Computed properties of MnCoNbSi2 (I-4m2)

This crystal was built from MnCoZrSi2 (I-4m2) by replacing Zr by Nb.

We optimised the atoms and lattice with plane-wave PBEsol in VASP, keeping the symmetry. We then ran the hybrid HSE06 (our DFT code) on the result.

Computing times, on virtual CPUs of a shared AMD EPYC server
Method | k-points | One run
PBEsol (VASP) | 11×11×11 | not given
r2SCAN (our DFT code) | 11×11×11 | 77 s on 1 CPU
HSE06 (our DFT code) | 9×9×9 | 79 s on 8 CPUs
HSE12s (our DFT code) | 9×9×9 | 1.9 min on 8 CPUs
PBEsol+DMFT (w2dynamics) | 14×14×14 | not given
One run is the wall time to compute the 5-atom cell from scratch, at fixed geometry with those k-points, plus any analysis of its bands, orbitals and charges, which differs between methods. DMFT's k-points and times are for primitive cells, which can have fewer atoms, and one run covers its bands and all the iterations of its loop.

The formation energy's elemental references include antiferromagnetic fcc Mn. The anisotropy is the energy with the spins across an axis, as a mean over such directions, less that with them along it. Here that axis is the crystal's main axis of symmetry. It is the spin-orbit part alone, with no dipolar or shape energy, for a perfectly ordered crystal at 0 K, from the magnetic force theorem on a finer k-mesh than the one listed (in the first method, 18×18×18). In tests on 17 metals, PBEsol gave the measured sign for 16, but came within a factor of two for only 10. HSE06 tends to make a metal's bands too wide and its moments too large, so a GGA is often nearer to measurement. Bulk MnCoNbSi2 was computed with parallel spins. At its relaxed geometry under PBEsol, one antiparallel start ends about 20 meV per magnetic atom lower, so the moment, gap and stability given are not the ground state's.

data_MnCoNbSi2
_symmetry_space_group_name_H-M 'I-4m2'
_symmetry_Int_Tables_number 119
_cell_length_a 3.572
_cell_length_b 3.572
_cell_length_c 10.117
_cell_angle_alpha 90
_cell_angle_beta 90
_cell_angle_gamma 90
loop_
_atom_site_label
_atom_site_fract_x
_atom_site_fract_y
_atom_site_fract_z
Si1 0 0 0.3868
Mn1 0.5 0 0.25
Co1 0 0.5 0.25
Nb1 0 0 0

At 0 K, PBEsol in our DFT code finds no imaginary vibration at the zone centre.

Property | Method and value
Formation energy (eV/atom) | PBEsol gives −0.457
Spin moment per atom (μB) | PBEsol gives 0.47, HSE06 gives 0.99
Volume per atom (Å³) | PBEsol gives 12.91
Magnetocrystalline anisotropy (positive for an easy axis), in meV/atom | PBEsol gives 0.022

It has no band gap in PBEsol, and the states at the Fermi level are mainly Mn d and Co d. It has none in HSE06 or HSE12s either. Dynamical mean-field theory (PBEsol+DMFT in w2dynamics; U = 7.3 eV and J = 0.88 eV on Co d; U = 6 eV and J = 0.76 eV on Mn d; U = 3 eV and J = 0.48 eV on Nb d) describes the paramagnet at 600 K. Such results depend on U and J. The paramagnet is a bad metal, in which d electrons of Mn scatter too strongly to form quasiparticles, so it has no mass enhancement. It has unscreened d moments of up to 1.8 μB.